Pb2Si3C5 (C2)

The starting structure is that of SiC (F-43m), with 2/5 of the Si replaced by Pb in one ordered arrangement.

How was it computed?
The geometry is from PBE (VASP, 520 eV cutoff) under symmetry constraints. Single-point runs followed with the hybrid HSE06@PBE (GPAW). Values from the machine-learned potential PET-OMat-S follow a separate relaxation.

Computing times, on virtual CPUs of a shared server
Method | k-points | One run
PBE (VASP) | 6×6×5 | not given
r2SCAN+rVV10 (VASP) | 6×6×5 | not given
HSE06@PBE (GPAW) | 3×3×3 | 2.6 min on 2 CPUs
PET-OMat-S | n/a | under 1 s on 1 CPU
One run is the wall time to compute the 10-atom cell from scratch, at fixed geometry with those k-points, plus any analysis of its bands, orbitals and charges, which differs between methods.

The HSE06@PBE k-mesh misses a band edge, which was reached by a step of 0.53 eV along the PBE bands. Spin-orbit coupling is left out of the properties listed below, though the crystal holds Pb. The formation energy's elemental references include diamond-cubic C.

Where are the atoms?
data_Pb2Si3C5
_symmetry_space_group_name_H-M 'C2'
_symmetry_Int_Tables_number 5
_cell_length_a 10.458
_cell_length_b 4.751
_cell_length_c 7.418
_cell_angle_alpha 90
_cell_angle_beta 134.2
_cell_angle_gamma 90
loop_
_atom_site_label
_atom_site_fract_x
_atom_site_fract_y
_atom_site_fract_z
C1 0.3171 0.3377 0.4425
C2 0.0609 0.3005 0.7508
C3 0 0.7164 0
Si1 0.1089 0.5496 0.3121
Si2 0 0.0564 0.5
Pb1 0.2011 0.0509 0.1089

What does the calculation predict?
Property | Method and value
Band gap (eV) | PBE gives 1.66, HSE06@PBE gives 2.47
Formation energy (eV/atom) | PBE gives 0.486, PET-OMat-S gives 0.492
Volume per atom (Å³) | PBE gives 13.21, PET-OMat-S gives 13.21
Bulk modulus (GPa) | PBE gives 156, PET-OMat-S gives 154
Harmonic-mean electron mass (m_e) | PBE gives 0.314
Harmonic-mean hole mass (m_e) | PBE gives 0.53

In PBE the gap is indirect; the valence edge is mainly C p.

What is known of its stability?
At 0 K, PBE finds no imaginary vibration at the zone centre. In PBE it is unstable against its elements.